Crystal record: Zr6CoSe2 (P-62m)

This crystal was modelled from Ti6CoSe2 (P-62m) by replacing Ti by Zr.

How was it computed?
The geometry is from r2SCAN (our DFT code, 500 eV cutoff) under symmetry constraints. Values from PBEsol (our DFT code) follow a separate relaxation.

Computing times, on virtual CPUs of a shared AMD EPYC server
Method | k-points | One run
r2SCAN (our DFT code) | 6×6×10 | 88 s on 1 CPU
PBEsol (our DFT code) | 6×6×10 | 50 s on 1 CPU
mBEEF (VASP) | 6×6×10 | not given
SCAN (VASP) | 6×6×10 | not given
HSE06 (our DFT code) | 6×6×10 | 78 s on 8 CPUs
PBEsol+DMFT (w2dynamics) | 10×6×6 | not given
One run is the wall time to compute the 9-atom cell from scratch, at fixed geometry with those k-points, plus any analysis of its bands, orbitals and charges, which differs between methods. DMFT's k-points and times are for primitive cells, which can have fewer atoms, and one run covers its bands and all the iterations of its loop.

The properties listed below are for a state with no moment on Co. The resistivity is only the part that phonons cause in a perfect, ordered crystal, by the Boltzmann equation with harmonic phonons and no thermal expansion. In tests, half of 74 compounds measured 1.1 to 2 times r2SCAN's value, or 1.2 to 2.1 times PBEsol's, in part from their defects. A quarter measured more, carbides often several times as much, and a few about a third less than was computed. The mean over directions is the inverse of the mean conductivity, and is near a polycrystal's value.

Where are the atoms?
data_Zr6CoSe2
_symmetry_space_group_name_H-M 'P-62m'
_symmetry_Int_Tables_number 189
_cell_length_a 7.496
_cell_length_b 7.496
_cell_length_c 3.579
_cell_angle_alpha 90
_cell_angle_beta 90
_cell_angle_gamma 120
loop_
_atom_site_label
_atom_site_fract_x
_atom_site_fract_y
_atom_site_fract_z
Zr1 0 0.4149 0
Zr2 0 0.7557 0.5
Co1 0 0 0
Se1 0.3333 0.6667 0.5

What does the calculation predict?
Method | Formation energy (eV/atom) | Volume per atom (Å³) | Resistivity from phonons at 300 K (mean over directions), in μΩ cm | Bulk modulus (GPa)
r2SCAN | −0.779 | 19.35 | 44.2 | n/a
PBEsol | −0.796 | 18.72 | 39.5 | 134

It has no band gap in r2SCAN, and the states at the Fermi level are mainly Zr d. It has none in HSE06 either. Dynamical mean-field theory (PBEsol+DMFT in w2dynamics; U = 7.3 eV and J = 0.88 eV on Co d; a static U of 3 eV on Se p) describes the paramagnet at 600 K. Such results depend on U and J, and some true Mott insulators stay metals. The paramagnet is a Fermi liquid. It has a mass enhancement of 1.0 and no large unscreened d moment.

What is known of its stability?
At 0 K, r2SCAN finds no imaginary vibration in a supercell of 144 atoms.